Relaxed structures: Pt2Si

In Pt2Si, one Pt atom in 16 was replaced by Fe, Ni or Ir. All runs used one cell of 24 atoms, in which the atoms and the lattice relaxed.

Fe substituting for Pt in Pt2Si (I4/mmm), 1 in 16, relaxed in PBEsol (VASP):
{"group": "I-4m2", "cell": {"a": 7.988, "c": 11.295}, "sites": [["Fe", "2d", 0, 0.5, 0.75], ["Pt", "2a", 0, 0, 0], ["Pt", "2b", 0, 0, 0.5], ["Pt", "2c", 0, 0.5, 0.25], ["Pt", "4e", 0, 0, 0.249], ["Pt", "4f", 0, 0.5, 0.5004], ["Pt", "8g", 0.249, 0.249, 0], ["Pt", "8h", 0.2496, 0.2504, 0.75], ["Si", "8i", 0, 0.25, 0.375], ["Si", "8i", 0, 0.2609, 0.8695]]}

Ni substituting for Pt in Pt2Si (I4/mmm), 1 in 16, relaxed in PBEsol (VASP):
{"group": "I-4m2", "cell": {"a": 7.835, "c": 11.824}, "sites": [["Ni", "2d", 0, 0.5, 0.75], ["Pt", "2a", 0, 0, 0], ["Pt", "2b", 0, 0, 0.5], ["Pt", "2c", 0, 0.5, 0.25], ["Pt", "4e", 0, 0, 0.2487], ["Pt", "4f", 0, 0.5, 0.0002], ["Pt", "8g", 0.2499, 0.2499, 0.5], ["Pt", "8h", 0.2459, 0.2541, 0.75], ["Si", "8i", 0, 0.2489, 0.3741], ["Si", "8i", 0, 0.256, 0.8739]]}

Ir substituting for Pt in Pt2Si (I4/mmm), 1 in 16, relaxed in PBEsol (VASP):
{"group": "I-4m2", "cell": {"a": 8.027, "c": 11.321}, "sites": [["Ir", "2a", 0, 0, 0], ["Pt", "2b", 0, 0, 0.5], ["Pt", "2c", 0, 0.5, 0.25], ["Pt", "2d", 0, 0.5, 0.75], ["Pt", "4e", 0, 0, 0.251], ["Pt", "4f", 0, 0.5, 0.5005], ["Pt", "8g", 0.249, 0.249, 0.5], ["Pt", "8h", 0.2494, 0.2506, 0.75], ["Si", "8i", 0, 0.2464, 0.8768], ["Si", "8i", 0, 0.2508, 0.3746]]}
